Monoclinic NaLa2CsTe4 from first principles

This crystal was modelled from NaLa2TlTe4 (P2/m) by replacing Tl by Cs.

The geometry is from HSE06 (our DFT code, 420 eV cutoff) under symmetry constraints. Values from r2SCAN (our DFT code) and the machine-learned potential MACE-MPA-0 follow a separate relaxation.

Computing times, on virtual CPUs of a shared AMD EPYC server
Method | k-points | One run
HSE06 (our DFT code) | 3×5×3 | 66 s on 2 CPUs
r2SCAN (our DFT code) | 3×5×3 | 42 s on 1 CPU
B3LYP (our DFT code) | 2×4×2 | 1.7 min on 1 CPU
G0W0@PBE (VASP) | 2×3×2 | not given
evGW@r2SCAN (VASP) | 2×2×2 | not given
MACE-MPA-0 | n/a | under 1 s on 1 CPU
One run is the wall time to compute the 8-atom cell from scratch, at fixed geometry with those k-points, plus any analysis of its bands, orbitals and charges, which differs between methods. Semilocal runs correct the energies, forces and stresses of B3LYP (our DFT code) for a coarse k-mesh, and a single run's time leaves them out.

Spin-orbit coupling is left out of the properties listed below, though the crystal holds Te.

The crystal is monoclinic (P2/m). Its primitive cell in JSON:
{"lattice_angstrom": [[8.1692, 0.0, -0.0214], [0.0, 4.7125, 0.0], [-2.7599, 0.0, 8.3974]], "species": ["Na", "Te", "Te", "Te", "Te", "La", "La", "Cs"], "fractional": [[0.0, 0.0, 0.0], [0.2324, 0.0, 0.7065], [0.7676, 0.0, 0.2935], [0.2542, 0.5, 0.284], [0.7458, 0.5, 0.716], [0.0, 0.5, 0.5], [0.5, 0.0, 0.5], [0.5, 0.5, 0.0]]}

Band gap (eV): HSE06 gives 2.18, r2SCAN gives 1.95
Formation energy (eV/atom): HSE06 gives −1.623, r2SCAN gives −1.672, MACE-MPA-0 gives −1.441
Volume per atom (Å³): HSE06 gives 40.38, r2SCAN gives 40.66, MACE-MPA-0 gives 41.27
Bulk modulus (GPa): MACE-MPA-0 gives 21

In HSE06 the gap is nearly direct. evGW@r2SCAN tends to overestimate gaps. The self-consistent evGW@r2SCAN in the program VASP gives a band gap of 2.80 eV. The hybrid B3LYP in our DFT code disagrees on the band gap, giving 2.76 eV. rSCAN in the program GPAW has no result, as it didn't converge within the allowed steps.

At 0 K, HSE06 finds it unstable, with imaginary vibration at the zone centre (down to 27i cm⁻¹), though PBEsol in our DFT code finds no imaginary vibration at the zone centre.